BaSr3Sn4O12 (P-42m)

BaSr3Sn4O12 was built from SrTiO3 (I4/mcm) by replacing Ti by Sn, then replacing 25% of the Sr by Ba in an ordered pattern.

How was it computed?
Structure relaxed by PBE in a DFT program. Also run on that structure: r2SCAN. Relaxed separately: the machine-learned potential MACE-MPA-0.

Computing times, on virtual CPUs of a shared Intel Xeon (Granite Rapids) server
Method | k-points | One run
PBE | 4×4×3 | 61 s on 1 CPU
r2SCAN | 4×4×3 | 2.5 min on 2 CPUs
MACE-MPA-0 | n/a | 1.7 s on 1 CPU
One run is the wall time to compute the 20-atom cell from scratch, at fixed geometry with those k-points, plus any analysis of its bands, orbitals and charges, which differs between methods.

Where are the atoms?
{"space_group": "P-42m (No. 111)", "abc_angstrom": [5.776, 5.776, 8.358], "angles": [90, 90, 90], "sites": [["O", "4n", 0.2018, 0.2018, 0.2406], ["O", "4n", 0.3024, 0.6976, 0.2516], ["O", "2e", 0, 0.5, 0], ["O", "2f", 0, 0.5, 0.5], ["Sn", "4m", 0, 0.5, 0.2483], ["Ba", "1c", 0, 0, 0.5], ["Sr", "1d", 0.5, 0.5, 0], ["Sr", "1b", 0.5, 0.5, 0.5], ["Sr", "1a", 0, 0, 0]]}

What is known of its stability?
At 0 K, PBE finds it unstable, with imaginary vibration at the zone centre (down to 81i cm⁻¹).

What does the calculation predict?
Band gap (eV): PBE gives 1.38, r2SCAN gives 1.96
Formation energy (eV/atom): PBE gives −2.176, MACE-MPA-0 gives −2.357
Volume per atom (Å³): PBE gives 13.94, MACE-MPA-0 gives 13.97
Harmonic-mean electron mass (m_e): PBE gives 0.282

In PBE the gap is nearly direct in this ordered cell; the valence edge is mainly O p; the conduction edge is mainly Sn s and O p.

What has been measured?
A sample of this composition has been made, with a cell that fits Pnma (Sales et al., 2014).